Relaxed structures: WMoO6

In WMoO6, every W atom was replaced by S, Te or Re. Each began in the structure of WMoO6, and the atoms and the lattice relaxed within its symmetry.

SMoO6 (P4212), unstable to distortion according to a learned potential, relaxed in PBEsol (VASP):
{"group": "P42_12", "cell": {"a": 4.747, "c": 9.517}, "sites": [["Mo", "2c", 0, 0.5, 0.9362], ["O", "2c", 0, 0.5, 0.3026], ["O", "2c", 0, 0.5, 0.7591], ["O", "4e", 0.1718, 0.1718, 0], ["O", "4f", 0.1931, 0.8069, 0.5], ["S", "2c", 0, 0.5, 0.4522]]}

ReMoO6 (P4212), unstable to distortion according to a learned potential, relaxed in PBEsol (VASP):
{"group": "P42_12", "cell": {"a": 5.323, "c": 7.604}, "sites": [["Mo", "2c", 0, 0.5, 0.9846], ["O", "2c", 0, 0.5, 0.25], ["O", "2c", 0, 0.5, 0.7431], ["O", "4e", 0.2318, 0.2318, 0], ["O", "4f", 0.2476, 0.2476, 0.5], ["Re", "2c", 0, 0.5, 0.4884]]}

ReMoO6 (P4212), held on the lattice of WMoO6, relaxed in PBEsol (VASP):
{"group": "P42_12", "cell": {"a": 5.212, "c": 7.941}, "sites": [["Mo", "2c", 0, 0.5, 0.963], ["O", "2c", 0, 0.5, 0.2518], ["O", "2c", 0, 0.5, 0.74], ["O", "4e", 0.2135, 0.2135, 0], ["O", "4f", 0.2145, 0.7855, 0.5], ["Re", "2c", 0, 0.5, 0.4741]]}
